Crystal record: Li3Co3RuO8 (R-3m)

The starting structure is that of Li3Co3MnO8 (R-3m), with Mn replaced by Ru.

VASP relaxed the atoms and the lattice in PBE+U, with PBE PAW potentials (Li_sv, O, Co, Ru_pv), a 520 eV cutoff, Gaussian smearing of 0.05 eV, U = 3.32 eV on Co d and 5×5×5 k-points along the computed cell's own vectors. r2SCAN was run once at that geometry, with no U, from the same starting spins. The spins are collinear and spin–orbit coupling is left out, so no moment has an orbital part. An atom's moment is the part within a sphere round it, so the atoms' moments needn't add up to the cell's.

Computing times, on virtual CPUs of a shared Intel Xeon server
Method | k-points | Work | Runs | Total CPU time
PBE+U (VASP) | 5×5×5 | 1 cell of 15 atoms, relaxed | 13 | 9.4 h
r2SCAN (VASP) | 5×5×5 | 1 cell of 15 atoms, fixed geometry | 1 | 24 min
A total includes any relaxation, mostly from another method's geometry, and further runs for band edges, spin states, other properties or references, whose cells and meshes can differ.

In a metal, r2SCAN tends to overstate moments. The PBE+U formation energy is against the pure elements, each relaxed by the same method but with no U on Co. It includes the fitted corrections of Wang et al. (2021) that the Materials Project uses: −0.687 eV for each O and −1.638 eV for each Co. In a test on known compounds, such values lay typically 0.05 eV per atom from measured enthalpies, and over 0.18 in one case of ten. It doesn't show whether the crystal is stable against other compounds.

The crystal is trigonal, R-3m (No. 166, hexagonal axes), with a = 5.767 Å, c = 14.410 Å. These and the sites are of the conventional cell, and the computed one has 15 atoms.

Element | Site | Position | Spin moment in PBE+U (μB) | Spin moment in r2SCAN (μB)
Li | 9d | 0, 1/2, 1/2 | 0.00 | 0.00
O | 18h | 0.1699, 0.3397, 0.0715 | 0.08 | 0.08
O | 6c | 0, 0, 0.2613 | 0.01 | 0.01
Co | 9e | 0, 1/2, 0 | −0.01 | −0.02
Ru | 3a | 0, 0, 0 | 1.44 | 1.49

Property | Method and value
Net spin moment of the 15-atom cell | PBE+U gives 2.00 μB, r2SCAN gives 2.00 μB
Formation energy | PBE+U gives −1.626 eV/atom
Volume | PBE+U gives 9.22 Å³ per atom

In PBE+U the state given has parallel spins, and no gap or one of under 0.1 eV. Its spins started with sizes of 0.6 μB on Co and 2 μB on Ru. The crystal was relaxed from a start with parallel spins. No other order was tried, so the true one is left open. The same was done from high starting moments on Co, which ended 6 meV per atom higher, with up to 2.5 μB on Co. The relaxation kept the symmetry of the atoms and their starting spins. Any distortions of under 0.02 Å were then averaged out.